Relaxed structures: ZrWTi2C4

Films of ZrWTi2C4 with (11-20) faces were cut to different thicknesses. Each has the bulk's composition, and bare surfaces. The in-plane lattice was held at the bulk's, and all atoms relaxed.

The (11-20) surface of ZrWTi2C4 (R-3m), 4.7 Å film, relaxed in PBEsol (Quantum ESPRESSO):
24
Lattice="10.3293 0.0002 0 -0.9355 5.3019 0 0 0 16.1085" pbc="T T F"
Zr 5.165 0 6.48
C 8.99 0.772 6.485
C 6.233 2.109 6.498
C 3.161 3.194 6.498
C 0.404 4.53 6.485
Ti 2.264 1.278 6.663
W -0.468 2.651 6.734
Ti 7.129 4.024 6.663
W 0 0 8.054
C 3.694 0.585 8.054
Ti 7.504 1.396 8.054
C 0.922 1.959 8.054
Zr 4.697 2.651 8.054
C 8.472 3.343 8.054
Ti 1.889 3.906 8.054
C 5.7 4.717 8.054
Ti 2.264 1.278 9.445
W -0.468 2.651 9.374
Ti 7.129 4.024 9.445
Zr 5.165 0 9.629
C 8.99 0.772 9.623
C 6.233 2.109 9.61
C 3.161 3.194 9.61
C 0.404 4.53 9.623

The (11-20) surface of ZrWTi2C4 (R-3m), 6.2 Å film, relaxed in PBEsol (Quantum ESPRESSO):
32
Lattice="10.3293 0.0002 0 -0.9355 5.3019 0 0 0 17.6627" pbc="T T F"
Zr 5.165 0 6.448
C 9.013 0.812 6.535
C 6.254 2.078 6.524
C 3.139 3.224 6.524
C 0.381 4.49 6.535
Ti 2.274 1.344 6.707
Ti 7.12 3.958 6.707
W -0.468 2.651 6.861
W 0 0 7.915
C 3.703 0.61 7.924
C 5.691 4.692 7.924
Ti 7.511 1.361 7.954
Zr 4.697 2.651 7.977
Ti 1.883 3.941 7.954
C 0.94 1.973 8.103
C 8.454 3.33 8.103
C 8.921 0.679 9.559
C 0.472 4.624 9.559
Zr 5.165 0 9.686
Ti 2.35 1.29 9.709
C 6.159 2.041 9.739
W -0.468 2.651 9.748
C 3.235 3.261 9.739
Ti 7.043 4.012 9.709
W 0 0 10.801
Ti 7.587 1.307 10.956
Ti 1.806 3.995 10.956
C 3.607 0.573 11.138
C 0.849 1.84 11.128
C 8.545 3.463 11.128
C 5.787 4.729 11.138
Zr 4.697 2.651 11.215

The (11-20) surface of ZrWTi2C4 (R-3m), 7.8 Å film, relaxed in PBEsol (Quantum ESPRESSO):
40
Lattice="10.3293 0.0002 0 -0.9355 5.3019 0 0 0 19.2169" pbc="T T F"
Zr 5.165 0 6.442
C 9.047 0.795 6.515
C 6.276 2.085 6.494
C 3.118 3.217 6.494
C 0.346 4.507 6.515
Ti 2.249 1.333 6.683
Ti 7.144 3.969 6.683
W -0.468 2.651 6.843
C 3.677 0.608 7.934
C 5.717 4.694 7.934
W 0 0 8.001
Ti 7.496 1.37 8.016
Zr 4.697 2.651 7.977
Ti 1.897 3.932 8.016
C 0.938 1.973 8.098
C 8.455 3.329 8.098
Zr 5.165 0 9.608
C 8.946 0.671 9.608
Ti 2.304 1.269 9.608
C 6.2 2.023 9.608
W -0.468 2.651 9.608
C 3.194 3.28 9.608
Ti 7.089 4.034 9.608
C 0.448 4.631 9.608
C 0.938 1.973 11.119
C 8.455 3.329 11.119
W 0 0 11.216
Ti 7.496 1.37 11.201
Zr 4.697 2.651 11.24
Ti 1.897 3.932 11.201
C 3.677 0.608 11.283
C 5.717 4.694 11.283
W -0.468 2.651 12.374
Ti 2.249 1.333 12.534
Ti 7.144 3.969 12.534
C 9.047 0.795 12.702
C 6.276 2.085 12.723
C 3.118 3.217 12.723
C 0.346 4.507 12.702
Zr 5.165 0 12.775
